Relaxed structures: CdFeSTe

In CdFeSTe, every S atom was replaced by O or Se. Each began in the structure of CdFeSTe, and the atoms and the lattice relaxed within its symmetry.

CdFeSeTe (Pmmm), held on the lattice of CdFeSTe, spin-polarized, relaxed in PBEsol (GPAW):
{"group": "Pmmm", "cell": {"a": 3.717, "b": 3.898, "c": 5.647}, "sites": [["Cd", "1a", 0, 0, 0], ["Fe", "1h", 0.5, 0.5, 0.5], ["Se", "1f", 0.5, 0.5, 0], ["Te", "1c", 0, 0, 0.5]]}
